Relaxed structures: Ti3HfCN3

One point defect at a time was put into Ti3HfCN3: N vacancy (site 3 of 3); Hf vacancy; Ti-on-Hf antisite. The perfect cell has 32 atoms. Its lattice was held, and the atoms relaxed.

A neutral N vacancy (site 3 of 3) in Ti3HfCN3 (R3m), 32-atom cell, relaxed in PBE:
{"group": "R3m", "cell": {"a": 6.172, "c": 30.05}, "sites": [["C", "3a", 0, 0, 0.1213], ["C", "9b", 0.0001, 0.5001, 0.1215], ["Hf", "3a", 0, 0, 0.4999], ["Hf", "9b", 0.167, 0.334, 0.8331], ["N", "3a", 0, 0, 0.3724], ["N", "3a", 0, 0, 0.8794], ["N", "9b", 0.0001, 0.5001, 0.6263], ["N", "9b", 0.0024, 0.5012, 0.3724], ["N", "9b", 0.1676, 0.3351, 0.2127], ["Ti", "3a", 0, 0, 0.2539], ["Ti", "3a", 0, 0, 0.7472], ["Ti", "3a", 0, 0, 0.9992], ["Ti", "9b", 0.0018, 0.5009, 0.7477], ["Ti", "9b", 0.0135, 0.5067, 0.001], ["Ti", "9b", 0.1732, 0.3465, 0.5855]]}

A neutral Hf vacancy in Ti3HfCN3 (R3m), 32-atom cell, relaxed in PBE:
{"group": "R3m", "cell": {"a": 6.172, "c": 30.05}, "sites": [["C", "3a", 0, 0, 0.6219], ["C", "9b", 0.1691, 0.3382, 0.9537], ["Hf", "9b", 0.0001, 0.5, 0.9999], ["N", "3a", 0, 0, 0.1257], ["N", "3a", 0, 0, 0.3785], ["N", "3a", 0, 0, 0.8731], ["N", "9b", 0.0024, 0.5012, 0.1262], ["N", "9b", 0.0104, 0.5052, 0.3814], ["N", "9b", 0.1668, 0.3336, 0.2055], ["Ti", "3a", 0, 0, 0.2474], ["Ti", "3a", 0, 0, 0.4992], ["Ti", "3a", 0, 0, 0.7545], ["Ti", "9b", 0.0104, 0.5052, 0.7509], ["Ti", "9b", 0.1671, 0.3342, 0.833], ["Ti", "9b", 0.1706, 0.3412, 0.5829]]}

A neutral Ti-on-Hf antisite in Ti3HfCN3 (R3m), 32-atom cell, relaxed in PBE:
{"group": "R3m", "cell": {"a": 6.172, "c": 30.05}, "sites": [["C", "3a", 0, 0, 0.6217], ["C", "9b", 0.0066, 0.5033, 0.6225], ["Hf", "9b", 0.1671, 0.3342, 0.3336], ["N", "3a", 0, 0, 0.1262], ["N", "3a", 0, 0, 0.3791], ["N", "3a", 0, 0, 0.8729], ["N", "9b", 0.0004, 0.5002, 0.873], ["N", "9b", 0.1667, 0.3334, 0.4592], ["N", "9b", 0.1696, 0.3393, 0.7116], ["Ti", "3a", 0, 0, 0.2486], ["Ti", "3a", 0, 0, 0.4991], ["Ti", "3a", 0, 0, 0.7541], ["Ti", "3a", 0, 0, 0.9974], ["Ti", "9b", 0.0053, 0.5026, 0.7528], ["Ti", "9b", 0.1671, 0.3343, 0.5816], ["Ti", "9b", 0.1674, 0.3349, 0.8327]]}
